Relaxed structures from a DFT study of Al on Mo's site in MoS2 (P63/mmc)

They can include metastable forms and reference structures, such as a clean host or a free molecule. Learned potentials proposed many of the starting structures, and made any amorphous part.

A periodic cell (AlMo17S36, charge -1), relaxed in r2SCAN+rVV10:
54
Lattice="9.5196 0 0 4.7598 8.2442 0 0 0 12.4361" pbc="T T T"
S 4.753 0.916 1.544
S 7.962 6.425 1.521
S 11.093 6.41 1.534
S 1.609 0.881 1.572
S 7.916 0.902 1.576
S 3.178 3.671 1.551
S 6.362 3.666 1.554
S 9.504 3.7 1.574
S 4.766 6.437 1.556
Mo 3.205 1.841 3.1
Mo 6.289 1.832 3.102
Al 9.52 1.841 3.112
Mo 4.768 4.591 3.101
Mo 7.919 4.648 3.101
Mo 11.125 4.613 3.102
Mo 6.406 7.278 3.099
Mo 9.518 7.325 3.102
Mo 12.649 7.273 3.102
S 1.609 0.879 4.631
S 7.912 0.898 4.633
S 3.18 3.672 4.65
S 6.362 3.666 4.649
S 9.504 3.702 4.632
S 4.768 6.436 4.645
S 4.752 0.916 4.66
S 7.958 6.424 4.679
S 11.094 6.409 4.67
S 3.172 1.831 7.772
S 6.347 1.831 7.771
S 9.519 1.832 7.772
S 4.759 4.58 7.774
S 7.933 4.579 7.772
S 11.105 4.579 7.772
S 6.345 7.328 7.773
S 9.52 7.33 7.773
S 12.692 7.329 7.772
Mo 1.59 0.919 9.327
Mo 4.764 0.921 9.327
Mo 7.937 0.92 9.327
Mo 3.176 3.667 9.327
Mo 6.351 3.667 9.328
Mo 9.523 3.668 9.327
Mo 4.763 6.417 9.327
Mo 7.937 6.416 9.327
Mo 11.111 6.416 9.327
S 3.172 1.831 10.883
S 6.346 1.83 10.883
S 9.519 1.831 10.882
S 4.759 4.579 10.881
S 7.932 4.579 10.881
S 11.105 4.579 10.882
S 6.346 7.329 10.882
S 9.521 7.329 10.882
S 12.692 7.33 10.883

A periodic cell (AlMo17S36, charge -1, atomic moments summing to 1.7 μB), relaxed in r2SCAN+rVV10:
54
Lattice="9.5196 0 0 4.7598 8.2442 0 0 0 12.4361" pbc="T T T"
S 4.776 0.907 1.524
S 7.948 6.423 1.519
S 11.1 6.437 1.527
S 1.615 0.892 1.568
S 7.946 0.922 1.579
S 3.145 3.651 1.567
S 6.348 3.671 1.556
S 9.513 3.705 1.567
S 4.765 6.414 1.558
Mo 3.236 1.792 3.103
Mo 6.296 1.832 3.103
Al 9.539 1.849 3.108
Mo 4.746 4.572 3.103
Mo 7.895 4.641 3.103
Mo 11.098 4.655 3.103
Mo 6.385 7.264 3.103
Mo 9.52 7.332 3.103
Mo 12.666 7.287 3.104
S 1.617 0.89 4.639
S 7.944 0.919 4.631
S 3.144 3.651 4.638
S 6.348 3.671 4.649
S 9.513 3.705 4.641
S 4.765 6.413 4.649
S 4.776 0.906 4.682
S 7.948 6.422 4.687
S 11.1 6.435 4.678
S 3.172 1.831 7.77
S 6.346 1.831 7.77
S 9.519 1.832 7.771
S 4.757 4.579 7.772
S 7.932 4.579 7.771
S 11.105 4.579 7.77
S 6.344 7.328 7.772
S 9.52 7.329 7.772
S 12.692 7.33 7.77
Mo 1.59 0.919 9.325
Mo 4.764 0.921 9.326
Mo 7.938 0.92 9.326
Mo 3.175 3.667 9.326
Mo 6.35 3.667 9.326
Mo 9.523 3.668 9.326
Mo 4.763 6.416 9.326
Mo 7.936 6.415 9.326
Mo 11.111 6.415 9.325
S 3.171 1.83 10.882
S 6.347 1.831 10.881
S 9.519 1.831 10.88
S 4.758 4.578 10.88
S 7.932 4.578 10.88
S 11.105 4.579 10.881
S 6.345 7.329 10.88
S 9.521 7.327 10.879
S 12.692 7.329 10.881

A periodic cell (AlMo17S36, charge +1, atomic moments summing to 1.7 μB), relaxed in r2SCAN+rVV10:
54
Lattice="9.5196 0 0 4.7598 8.2442 0 0 0 12.4361" pbc="T T T"
S 4.769 0.912 1.541
S 7.946 6.421 1.53
S 11.105 6.425 1.537
S 1.608 0.89 1.56
S 7.947 0.919 1.569
S 3.157 3.654 1.559
S 6.355 3.662 1.558
S 9.51 3.697 1.564
S 4.762 6.418 1.556
Mo 3.211 1.805 3.103
Mo 6.304 1.82 3.104
Al 9.529 1.843 3.11
Mo 4.752 4.574 3.103
Mo 7.922 4.639 3.104
Mo 11.099 4.632 3.102
Mo 6.387 7.286 3.101
Mo 9.525 7.333 3.103
Mo 12.661 7.294 3.103
S 1.602 0.894 4.643
S 7.942 0.921 4.641
S 3.154 3.659 4.647
S 6.355 3.664 4.649
S 9.51 3.708 4.65
S 4.76 6.418 4.649
S 4.766 0.914 4.667
S 7.944 6.425 4.676
S 11.104 6.427 4.669
S 3.174 1.829 7.774
S 6.345 1.828 7.774
S 9.52 1.83 7.774
S 4.759 4.579 7.776
S 7.933 4.579 7.774
S 11.106 4.578 7.772
S 6.346 7.327 7.776
S 9.519 7.329 7.774
S 12.693 7.327 7.774
Mo 1.591 0.92 9.327
Mo 4.764 0.92 9.328
Mo 7.938 0.92 9.325
Mo 3.176 3.667 9.326
Mo 6.351 3.667 9.325
Mo 9.524 3.668 9.323
Mo 4.763 6.417 9.327
Mo 7.937 6.416 9.325
Mo 11.11 6.416 9.323
S 3.171 1.832 10.879
S 6.346 1.832 10.877
S 9.518 1.834 10.876
S 4.758 4.579 10.876
S 7.933 4.581 10.875
S 11.103 4.582 10.876
S 6.346 7.329 10.878
S 9.52 7.328 10.877
S 12.689 7.329 10.877

A periodic cell (AlMo17S36, atomic moments summing to 0.8 μB), relaxed in r2SCAN+rVV10:
54
Lattice="9.5196 0 0 4.7598 8.2442 0 0 0 12.4361" pbc="T T T"
S 4.767 0.918 1.542
S 7.956 6.421 1.519
S 11.097 6.422 1.534
S 1.609 0.881 1.566
S 7.945 0.915 1.575
S 3.161 3.66 1.558
S 6.347 3.668 1.552
S 9.505 3.695 1.57
S 4.762 6.429 1.558
Mo 3.216 1.819 3.104
Mo 6.304 1.837 3.104
Al 9.538 1.837 3.11
Mo 4.751 4.582 3.103
Mo 7.912 4.636 3.104
Mo 11.098 4.63 3.104
Mo 6.404 7.27 3.102
Mo 9.52 7.329 3.103
Mo 12.65 7.295 3.103
S 1.608 0.88 4.64
S 7.942 0.913 4.636
S 3.161 3.66 4.649
S 9.505 3.697 4.64
S 4.762 6.429 4.648
S 4.767 0.918 4.665
S 6.347 3.668 4.656
S 7.956 6.421 4.687
S 11.097 6.423 4.673
S 3.173 1.831 7.771
S 6.346 1.831 7.77
S 9.52 1.831 7.771
S 4.758 4.58 7.772
S 7.933 4.579 7.771
S 11.105 4.579 7.77
S 6.345 7.328 7.773
S 9.52 7.33 7.772
S 12.692 7.328 7.77
Mo 1.59 0.919 9.326
Mo 4.763 0.921 9.326
Mo 7.936 0.92 9.325
Mo 3.175 3.667 9.325
Mo 6.349 3.667 9.325
Mo 9.523 3.667 9.325
Mo 4.762 6.416 9.326
Mo 7.936 6.415 9.325
Mo 11.11 6.415 9.325
S 3.172 1.832 10.881
S 6.347 1.832 10.88
S 9.519 1.832 10.879
S 4.759 4.58 10.879
S 7.933 4.58 10.878
S 11.105 4.58 10.879
S 6.345 7.329 10.879
S 9.521 7.329 10.878
S 12.691 7.329 10.88

A periodic cell (AlMo17S36, atomic moments summing to 2.5 μB), relaxed in r2SCAN+rVV10:
54
Lattice="9.5196 0 0 4.7598 8.2442 0 0 0 12.4361" pbc="T T T"
S 4.771 0.911 1.531
S 7.949 6.424 1.533
S 11.102 6.428 1.531
S 1.604 0.894 1.561
S 7.94 0.918 1.569
S 3.158 3.657 1.562
S 6.352 3.667 1.559
S 9.51 3.698 1.561
S 4.764 6.415 1.556
Mo 3.221 1.806 3.103
Mo 6.298 1.821 3.106
Al 9.532 1.845 3.109
Mo 4.751 4.574 3.103
Mo 7.916 4.635 3.104
Mo 11.106 4.636 3.103
Mo 6.382 7.285 3.102
Mo 9.525 7.334 3.103
Mo 12.661 7.29 3.1
S 1.604 0.893 4.645
S 7.937 0.917 4.641
S 3.157 3.659 4.644
S 6.353 3.668 4.648
S 9.51 3.701 4.649
S 4.763 6.415 4.648
S 4.769 0.91 4.676
S 7.948 6.425 4.673
S 11.104 6.429 4.674
S 3.173 1.83 7.773
S 6.346 1.829 7.773
S 9.519 1.831 7.773
S 4.759 4.579 7.774
S 7.933 4.579 7.772
S 11.105 4.578 7.771
S 6.345 7.327 7.773
S 9.518 7.329 7.774
S 12.693 7.328 7.772
Mo 1.591 0.92 9.326
Mo 4.764 0.92 9.327
Mo 7.938 0.92 9.325
Mo 3.176 3.667 9.326
Mo 6.351 3.667 9.325
Mo 9.523 3.668 9.325
Mo 4.764 6.417 9.327
Mo 7.936 6.415 9.326
Mo 11.111 6.416 9.324
S 3.171 1.831 10.88
S 6.347 1.832 10.879
S 9.519 1.832 10.878
S 4.758 4.579 10.878
S 7.931 4.579 10.878
S 11.105 4.581 10.878
S 6.346 7.329 10.879
S 9.519 7.327 10.878
S 12.69 7.329 10.879

A periodic cell (AlMo17S36, charge -3), relaxed in r2SCAN+rVV10:
54
Lattice="9.5196 0 0 4.7598 8.2442 0 0 0 12.4361" pbc="T T T"
S 4.767 0.906 1.505
S 7.945 6.422 1.534
S 11.101 6.426 1.511
S 1.587 0.906 1.572
S 7.934 0.916 1.575
S 3.16 3.657 1.555
S 6.35 3.668 1.551
S 9.514 3.679 1.567
S 4.766 6.411 1.556
Mo 3.233 1.806 3.096
Mo 6.276 1.824 3.094
Al 9.524 1.835 3.103
Mo 4.753 4.573 3.094
Mo 7.916 4.627 3.093
Mo 11.112 4.639 3.094
Mo 6.377 7.285 3.098
Mo 9.523 7.331 3.095
Mo 12.655 7.269 3.097
S 1.595 0.901 4.626
S 7.934 0.912 4.622
S 3.161 3.659 4.634
S 6.35 3.67 4.633
S 9.512 3.675 4.623
S 4.765 6.407 4.639
S 4.768 0.906 4.685
S 7.947 6.42 4.656
S 11.1 6.423 4.679
S 12.693 7.331 7.748
S 3.173 1.83 7.751
S 6.348 1.828 7.75
S 9.52 1.833 7.752
S 4.76 4.58 7.75
S 7.933 4.578 7.753
S 11.105 4.579 7.752
S 6.343 7.326 7.753
S 9.52 7.329 7.752
Mo 1.592 0.917 9.309
Mo 4.765 0.919 9.311
Mo 7.938 0.919 9.311
Mo 3.178 3.666 9.311
Mo 6.349 3.663 9.311
Mo 9.523 3.669 9.313
Mo 4.761 6.415 9.312
Mo 7.935 6.415 9.311
Mo 11.111 6.416 9.311
S 3.171 1.829 10.871
S 6.349 1.828 10.874
S 9.521 1.83 10.87
S 4.761 4.579 10.872
S 7.93 4.578 10.869
S 11.106 4.58 10.871
S 6.344 7.329 10.87
S 9.521 7.328 10.87
S 12.692 7.331 10.872

A periodic cell (AlMo17S36, charge -2, atomic moments summing to 0.8 μB), relaxed in r2SCAN+rVV10:
54
Lattice="9.5196 0 0 4.7598 8.2442 0 0 0 12.4361" pbc="T T T"
S 4.758 0.914 1.529
S 7.957 6.426 1.531
S 11.097 6.416 1.528
S 1.597 0.896 1.575
S 7.925 0.91 1.58
S 3.174 3.667 1.558
S 6.359 3.67 1.558
S 9.509 3.687 1.575
S 4.768 6.427 1.562
Mo 3.219 1.829 3.103
Mo 6.283 1.829 3.103
Al 9.527 1.843 3.108
Mo 4.762 4.584 3.102
Mo 7.919 4.641 3.102
Mo 11.123 4.623 3.103
Mo 6.396 7.284 3.103
Mo 9.52 7.329 3.103
Mo 12.651 7.274 3.103
S 1.599 0.894 4.631
S 7.923 0.907 4.628
S 3.174 3.668 4.648
S 6.359 3.67 4.645
S 9.509 3.687 4.633
S 4.768 6.426 4.645
S 4.758 0.913 4.677
S 7.956 6.425 4.674
S 11.097 6.415 4.678
S 3.172 1.831 7.769
S 6.347 1.83 7.768
S 9.519 1.833 7.769
S 4.759 4.58 7.77
S 7.933 4.579 7.769
S 11.104 4.579 7.769
S 6.345 7.328 7.77
S 9.52 7.33 7.77
S 12.692 7.33 7.768
Mo 1.59 0.919 9.325
Mo 4.764 0.921 9.326
Mo 7.937 0.92 9.326
Mo 3.176 3.667 9.326
Mo 6.35 3.666 9.326
Mo 9.523 3.668 9.327
Mo 4.763 6.416 9.326
Mo 7.936 6.416 9.326
Mo 11.111 6.415 9.326
S 3.171 1.83 10.884
S 6.348 1.83 10.885
S 9.52 1.831 10.883
S 4.759 4.579 10.883
S 7.932 4.578 10.882
S 11.105 4.579 10.883
S 6.346 7.329 10.883
S 9.521 7.328 10.883
S 12.692 7.33 10.884

A periodic cell (AlMo37S76, charge -1, atomic moments summing to 1.7 μB), relaxed in r2SCAN+rVV10:
114
Lattice="-11.1062 -8.2442 0 1.5866 -13.7404 0 -3.1732 -5.4962 12.4361" pbc="T T T"
S -4.771 -15.584 1.55
S -1.612 -15.588 1.546
S -7.936 -15.534 1.538
S -6.348 -12.826 1.547
S -3.193 -12.836 1.546
S -7.914 -10.092 1.543
S -4.751 -10.088 1.55
S -6.307 -7.35 1.538
S -0.005 -7.306 1.544
S -1.594 -4.573 1.548
S -7.904 -21.075 1.58
S -9.515 -18.3 1.579
S -6.369 -18.335 1.568
S -9.526 -12.81 1.55
S -0.012 -12.829 1.58
S -11.111 -10.066 1.558
S -1.587 -10.077 1.552
S -3.162 -7.33 1.551
S -4.769 -4.588 1.55
Mo -6.269 -20.196 3.106
Al -9.522 -20.15 3.109
Mo -4.769 -17.413 3.106
Mo -7.937 -17.323 3.106
Mo -6.349 -14.651 3.106
Mo -3.189 -14.665 3.106
Mo -0.041 -14.683 3.107
Mo -9.522 -14.638 3.106
Mo -11.115 -11.901 3.106
Mo -7.926 -11.911 3.106
Mo -4.766 -11.918 3.106
Mo -1.634 -11.91 3.106
Mo -9.484 -9.213 3.106
Mo -6.331 -9.171 3.106
Mo -3.17 -9.164 3.106
Mo -0.042 -9.111 3.106
Mo -4.746 -6.42 3.106
Mo -1.582 -6.398 3.106
Mo -3.186 -3.671 3.106
S -7.903 -21.076 4.633
S -9.515 -18.3 4.634
S -6.369 -18.335 4.644
S -0.013 -12.83 4.634
S -3.182 -18.328 4.662
S -11.111 -15.55 4.668
S -4.771 -15.584 4.663
S -1.612 -15.588 4.667
S -7.936 -15.534 4.674
S -9.525 -12.811 4.662
S -6.349 -12.826 4.665
S -3.194 -12.836 4.666
S -11.111 -10.067 4.655
S -7.913 -10.092 4.668
S -4.751 -10.088 4.662
S -1.587 -10.077 4.66
S -6.307 -7.35 4.674
S -3.162 -7.33 4.661
S -1.594 -4.573 4.664
S -11.105 -22.899 7.769
S -9.518 -20.151 7.768
S -6.345 -20.151 7.768
S -11.105 -17.403 7.768
S -7.932 -17.404 7.767
S -4.758 -17.404 7.77
S -1.585 -17.403 7.771
S -12.692 -14.655 7.771
S -9.519 -14.655 7.77
S -6.345 -14.656 7.77
S -3.171 -14.656 7.769
S -11.106 -11.907 7.771
S -7.933 -11.907 7.771
S -4.759 -11.907 7.77
S -1.585 -11.908 7.768
S -9.519 -9.159 7.769
S -6.346 -9.159 7.77
S -3.172 -9.159 7.769
S -4.758 -6.411 7.771
Mo -9.52 -23.816 9.326
Mo -11.105 -21.069 9.325
Mo -7.932 -21.068 9.325
Mo -12.692 -18.321 9.325
Mo -9.519 -18.32 9.324
Mo -6.345 -18.32 9.326
Mo -3.172 -18.32 9.327
Mo -11.106 -15.573 9.326
Mo -7.932 -15.573 9.325
Mo -4.758 -15.573 9.325
Mo -1.585 -15.572 9.327
Mo -12.692 -12.824 9.328
Mo -9.52 -12.824 9.327
Mo -6.346 -12.824 9.326
Mo -3.172 -12.825 9.325
Mo -7.933 -10.075 9.326
Mo -4.759 -10.076 9.326
Mo -6.346 -7.327 9.326
Mo -3.173 -7.328 9.326
S -11.105 -22.899 10.883
S -7.933 -22.899 10.882
S -12.692 -20.152 10.881
S -9.518 -20.151 10.881
S -6.345 -20.151 10.882
S -11.105 -17.404 10.88
S -7.932 -17.404 10.881
S -4.758 -17.404 10.883
S -1.585 -17.403 10.884
S -12.692 -14.656 10.884
S -9.519 -14.656 10.882
S -6.345 -14.656 10.881
S -3.171 -14.656 10.883
S -11.106 -11.907 10.884
S -7.932 -11.907 10.882
S -4.759 -11.908 10.881
S -6.346 -9.159 10.882
S -3.172 -9.159 10.881
S -4.759 -6.41 10.884

A periodic cell (AlMo37S76, atomic moments summing to 0.8 μB), relaxed in r2SCAN+rVV10:
114
Lattice="-11.1062 -8.2442 0 1.5866 -13.7404 0 -3.1732 -5.4962 12.4361" pbc="T T T"
S -4.77 -15.58 1.549
S -1.615 -15.59 1.543
S -7.931 -15.542 1.545
S -9.521 -12.806 1.548
S -6.346 -12.822 1.548
S -3.203 -12.839 1.541
S -7.903 -10.091 1.542
S -4.743 -10.078 1.549
S -6.316 -7.34 1.547
S -3.162 -7.327 1.548
S -0.002 -7.285 1.541
S -4.765 -4.587 1.549
S -1.589 -4.567 1.549
S -7.913 -21.081 1.577
S -9.525 -18.295 1.578
S -6.354 -18.323 1.559
S -0.025 -12.834 1.577
S -11.11 -10.057 1.563
S -1.571 -10.082 1.564
Al -9.526 -20.152 3.11
Mo -6.289 -20.166 3.107
Mo -4.765 -17.41 3.107
Mo -7.915 -17.346 3.107
Mo -3.189 -14.664 3.107
Mo -0.054 -14.701 3.107
Mo -9.52 -14.633 3.106
Mo -6.346 -14.648 3.107
Mo -11.107 -11.896 3.107
Mo -7.926 -11.909 3.107
Mo -4.764 -11.909 3.107
Mo -1.655 -11.931 3.107
Mo -9.463 -9.193 3.107
Mo -6.328 -9.169 3.107
Mo -3.162 -9.158 3.107
Mo -0.003 -9.083 3.107
Mo -4.745 -6.415 3.107
Mo -1.588 -6.394 3.107
Mo -3.185 -3.67 3.107
S -7.913 -21.081 4.638
S -9.525 -18.293 4.637
S -0.026 -12.834 4.639
S -6.355 -18.323 4.655
S -3.178 -18.327 4.665
S -4.77 -15.58 4.665
S -1.616 -15.59 4.671
S -11.108 -15.53 4.673
S -7.931 -15.542 4.668
S -9.521 -12.806 4.665
S -6.346 -12.822 4.665
S -3.203 -12.839 4.673
S -11.11 -10.058 4.651
S -7.903 -10.091 4.672
S -4.743 -10.078 4.665
S -1.571 -10.082 4.65
S -6.316 -7.34 4.667
S -3.162 -7.327 4.665
S -1.589 -4.566 4.664
S -11.105 -22.9 7.77
S -9.518 -20.152 7.77
S -6.346 -20.152 7.769
S -11.105 -17.404 7.77
S -7.933 -17.404 7.77
S -4.759 -17.405 7.771
S -1.585 -17.404 7.772
S -12.692 -14.656 7.771
S -9.518 -14.656 7.771
S -6.345 -14.656 7.771
S -3.171 -14.656 7.771
S -11.106 -11.907 7.771
S -7.933 -11.908 7.771
S -4.759 -11.908 7.771
S -1.585 -11.908 7.77
S -9.519 -9.159 7.77
S -6.346 -9.159 7.77
S -3.171 -9.16 7.771
S -4.759 -6.411 7.771
Mo -9.519 -23.816 9.326
Mo -11.105 -21.068 9.325
Mo -7.932 -21.068 9.325
Mo -12.691 -18.32 9.326
Mo -9.519 -18.32 9.325
Mo -6.345 -18.32 9.326
Mo -3.172 -18.32 9.327
Mo -11.106 -15.572 9.326
Mo -7.932 -15.572 9.327
Mo -4.758 -15.572 9.326
Mo -1.585 -15.572 9.327
Mo -12.692 -12.824 9.327
Mo -9.519 -12.823 9.326
Mo -6.345 -12.824 9.326
Mo -3.172 -12.824 9.326
Mo -7.932 -10.075 9.326
Mo -4.759 -10.075 9.325
Mo -6.345 -7.327 9.326
Mo -3.172 -7.327 9.326
S -11.105 -22.9 10.882
S -7.933 -22.9 10.881
S -12.691 -20.153 10.881
S -9.519 -20.152 10.881
S -6.345 -20.152 10.881
S -11.105 -17.404 10.881
S -7.932 -17.404 10.881
S -4.759 -17.404 10.882
S -1.585 -17.404 10.882
S -12.692 -14.655 10.883
S -9.519 -14.655 10.881
S -6.344 -14.656 10.881
S -3.172 -14.656 10.882
S -11.106 -11.908 10.882
S -7.932 -11.907 10.881
S -4.759 -11.908 10.881
S -6.345 -9.159 10.88
S -3.172 -9.159 10.881
S -4.759 -6.411 10.882

A periodic cell (AlMo37S76, charge -3), relaxed in r2SCAN+rVV10:
114
Lattice="-11.1062 -8.2442 0 1.5866 -13.7404 0 -3.1732 -5.4962 12.4361" pbc="T T T"
S -1.614 -15.589 1.545
S -7.938 -15.548 1.543
S -6.349 -12.827 1.549
S -3.197 -12.841 1.544
S -7.913 -10.088 1.544
S -6.323 -7.345 1.544
S -0.003 -7.299 1.543
S -7.931 -21.071 1.594
S -9.522 -18.315 1.591
S -6.355 -18.327 1.564
S -4.777 -15.581 1.557
S -9.52 -12.81 1.558
S -0.006 -12.828 1.594
S -11.109 -10.07 1.566
S -4.751 -10.087 1.557
S -1.582 -10.08 1.565
S -3.162 -7.331 1.554
S -4.77 -4.594 1.555
S -1.596 -4.569 1.554
Al -9.521 -20.153 3.113
Mo -6.28 -20.159 3.111
Mo -4.769 -17.414 3.11
Mo -7.906 -17.347 3.11
Mo -3.19 -14.667 3.11
Mo -0.039 -14.714 3.11
Mo -9.523 -14.643 3.11
Mo -6.362 -14.646 3.11
Mo -11.113 -11.902 3.11
Mo -7.919 -11.906 3.11
Mo -4.767 -11.926 3.11
Mo -1.655 -11.914 3.11
Mo -9.485 -9.214 3.111
Mo -6.336 -9.17 3.11
Mo -3.168 -9.164 3.109
Mo -0.03 -9.101 3.109
Mo -4.751 -6.43 3.109
Mo -1.582 -6.396 3.109
Mo -3.196 -3.668 3.11
S -7.928 -21.073 4.63
S -9.522 -18.316 4.627
S -0.007 -12.829 4.627
S -6.355 -18.326 4.655
S -3.184 -18.334 4.665
S -4.776 -15.58 4.662
S -1.615 -15.589 4.675
S -11.11 -15.544 4.675
S -7.938 -15.548 4.677
S -9.52 -12.811 4.661
S -6.349 -12.827 4.671
S -3.197 -12.841 4.676
S -11.11 -10.071 4.655
S -7.912 -10.089 4.677
S -4.75 -10.087 4.662
S -1.582 -10.079 4.654
S -6.322 -7.345 4.675
S -3.162 -7.331 4.664
S -1.596 -4.569 4.665
S -11.105 -22.901 7.769
S -9.519 -20.153 7.766
S -6.345 -20.151 7.767
S -11.105 -17.404 7.767
S -7.932 -17.405 7.767
S -4.757 -17.404 7.772
S -1.585 -17.404 7.774
S -12.693 -14.655 7.773
S -9.52 -14.655 7.771
S -6.344 -14.656 7.772
S -3.171 -14.657 7.772
S -11.107 -11.908 7.772
S -7.934 -11.908 7.772
S -4.759 -11.908 7.771
S -1.585 -11.909 7.768
S -9.52 -9.159 7.767
S -6.346 -9.159 7.77
S -3.173 -9.159 7.77
S -4.758 -6.41 7.773
Mo -9.519 -23.816 9.328
Mo -11.105 -21.069 9.325
Mo -7.932 -21.067 9.324
Mo -12.692 -18.32 9.325
Mo -9.519 -18.32 9.323
Mo -6.345 -18.32 9.327
Mo -3.172 -18.319 9.331
Mo -11.106 -15.572 9.327
Mo -7.932 -15.572 9.326
Mo -4.758 -15.572 9.329
Mo -1.585 -15.572 9.329
Mo -12.692 -12.823 9.331
Mo -9.52 -12.824 9.329
Mo -6.346 -12.823 9.328
Mo -3.171 -12.824 9.328
Mo -7.933 -10.074 9.326
Mo -4.759 -10.075 9.328
Mo -6.346 -7.326 9.327
Mo -3.172 -7.327 9.329
S -11.105 -22.9 10.886
S -7.932 -22.898 10.883
S -12.691 -20.152 10.883
S -9.518 -20.152 10.881
S -6.346 -20.152 10.883
S -11.106 -17.406 10.882
S -7.933 -17.404 10.882
S -4.759 -17.404 10.887
S -1.585 -17.403 10.889
S -12.692 -14.656 10.888
S -9.519 -14.657 10.885
S -6.346 -14.656 10.885
S -3.171 -14.656 10.887
S -11.106 -11.907 10.888
S -7.932 -11.906 10.884
S -4.759 -11.908 10.884
S -6.346 -9.159 10.884
S -3.172 -9.161 10.885
S -4.76 -6.411 10.888

A periodic cell (AlMo37S76, charge -2, atomic moments summing to 0.9 μB), relaxed in r2SCAN+rVV10:
114
Lattice="-11.1062 -8.2442 0 1.5866 -13.7404 0 -3.1732 -5.4962 12.4361" pbc="T T T"
S -1.616 -15.581 1.545
S -7.939 -15.537 1.545
S -6.349 -12.82 1.546
S -3.197 -12.831 1.543
S -7.909 -10.086 1.542
S -6.319 -7.337 1.544
S -0.006 -7.29 1.543
S -7.913 -21.076 1.588
S -9.528 -18.296 1.585
S -6.364 -18.322 1.56
S -4.776 -15.577 1.553
S -9.524 -12.801 1.55
S -0.016 -12.822 1.587
S -11.113 -10.056 1.558
S -4.747 -10.08 1.551
S -1.583 -10.073 1.557
S -3.162 -7.322 1.551
S -4.769 -4.584 1.551
S -1.593 -4.56 1.551
Mo -6.286 -20.164 3.106
Al -9.523 -20.14 3.109
Mo -4.772 -17.409 3.106
Mo -7.92 -17.34 3.106
Mo -3.193 -14.658 3.106
Mo -0.04 -14.694 3.106
Mo -9.527 -14.628 3.106
Mo -6.355 -14.641 3.106
Mo -11.111 -11.889 3.106
Mo -7.923 -11.903 3.106
Mo -4.768 -11.916 3.106
Mo -1.65 -11.904 3.105
Mo -9.48 -9.201 3.106
Mo -6.33 -9.165 3.106
Mo -3.166 -9.155 3.106
Mo -0.032 -9.094 3.106
Mo -4.748 -6.417 3.106
Mo -1.583 -6.386 3.106
Mo -3.191 -3.661 3.106
S -7.913 -21.077 4.625
S -9.528 -18.296 4.628
S -0.017 -12.823 4.626
S -6.363 -18.322 4.652
S -3.183 -18.325 4.661
S -4.776 -15.577 4.659
S -1.616 -15.581 4.666
S -11.112 -15.534 4.669
S -7.939 -15.537 4.667
S -9.524 -12.801 4.662
S -6.349 -12.82 4.665
S -3.197 -12.831 4.668
S -11.113 -10.056 4.654
S -7.908 -10.086 4.67
S -4.747 -10.08 4.66
S -1.583 -10.073 4.655
S -6.319 -7.337 4.668
S -3.162 -7.323 4.661
S -1.594 -4.56 4.661
S -11.105 -22.9 7.767
S -9.518 -20.152 7.766
S -6.345 -20.151 7.767
S -11.105 -17.404 7.765
S -7.932 -17.404 7.766
S -4.758 -17.404 7.77
S -1.585 -17.404 7.771
S -12.693 -14.655 7.771
S -9.519 -14.655 7.769
S -6.344 -14.656 7.769
S -3.171 -14.656 7.769
S -11.106 -11.907 7.77
S -7.933 -11.908 7.77
S -4.759 -11.908 7.769
S -1.585 -11.908 7.766
S -9.519 -9.159 7.767
S -6.346 -9.158 7.769
S -3.172 -9.159 7.768
S -4.758 -6.41 7.771
Mo -9.52 -23.816 9.326
Mo -11.106 -21.069 9.324
Mo -7.932 -21.068 9.324
Mo -12.692 -18.321 9.324
Mo -9.519 -18.321 9.323
Mo -6.345 -18.32 9.325
Mo -3.172 -18.32 9.328
Mo -11.106 -15.573 9.325
Mo -7.932 -15.573 9.325
Mo -4.758 -15.573 9.326
Mo -1.585 -15.572 9.327
Mo -12.692 -12.824 9.328
Mo -9.52 -12.824 9.327
Mo -6.346 -12.825 9.326
Mo -3.172 -12.825 9.325
Mo -7.933 -10.075 9.325
Mo -4.759 -10.076 9.325
Mo -6.346 -7.327 9.326
Mo -3.173 -7.328 9.326
S -11.106 -22.899 10.884
S -7.933 -22.899 10.882
S -12.691 -20.152 10.881
S -9.518 -20.152 10.88
S -6.345 -20.151 10.882
S -11.106 -17.405 10.88
S -7.932 -17.404 10.88
S -4.758 -17.404 10.885
S -1.585 -17.403 10.885
S -12.692 -14.656 10.885
S -9.519 -14.656 10.882
S -6.345 -14.656 10.882
S -3.171 -14.655 10.885
S -11.106 -11.907 10.885
S -7.932 -11.907 10.882
S -4.759 -11.908 10.881
S -6.346 -9.159 10.882
S -3.172 -9.16 10.882
S -4.759 -6.41 10.886

A periodic cell (AlMo17S36, charge +1, net moment 2 μB), relaxed in HSE06:
54
Lattice="9.5196 0 0 4.7598 8.2442 0 0 0 12.4361" pbc="T T T"
S 1.61 0.889 1.581
S 4.77 0.906 1.556
S 7.943 0.918 1.589
S 3.154 3.652 1.581
S 6.351 3.662 1.578
S 9.511 3.701 1.583
S 4.76 6.414 1.579
S 7.946 6.423 1.551
S 11.103 6.429 1.555
Mo 3.219 1.8 3.104
Mo 6.3 1.816 3.101
Al 9.531 1.844 3.109
Mo 4.747 4.57 3.104
Mo 7.92 4.639 3.104
Mo 11.099 4.639 3.102
Mo 6.386 7.286 3.103
Mo 9.523 7.332 3.104
Mo 12.657 7.293 3.106
S 1.605 0.894 4.625
S 7.939 0.92 4.621
S 3.152 3.656 4.626
S 6.351 3.663 4.628
S 9.51 3.711 4.63
S 4.759 6.415 4.63
S 4.768 0.909 4.651
S 7.946 6.424 4.656
S 11.1 6.43 4.653
S 3.174 1.83 7.796
S 6.346 1.83 7.795
S 9.521 1.831 7.795
S 4.759 4.58 7.796
S 7.933 4.58 7.794
S 11.107 4.58 7.794
S 6.347 7.328 7.796
S 9.52 7.33 7.795
S 12.694 7.328 7.795
Mo 1.592 0.921 9.327
Mo 4.765 0.921 9.326
Mo 7.938 0.921 9.325
Mo 3.177 3.668 9.325
Mo 6.352 3.668 9.325
Mo 9.525 3.669 9.323
Mo 4.765 6.418 9.326
Mo 7.938 6.417 9.325
Mo 11.112 6.417 9.324
S 3.173 1.833 10.857
S 6.347 1.833 10.856
S 9.519 1.834 10.854
S 4.759 4.58 10.854
S 7.934 4.581 10.854
S 11.104 4.582 10.854
S 6.346 7.329 10.856
S 9.521 7.328 10.854
S 12.691 7.33 10.855
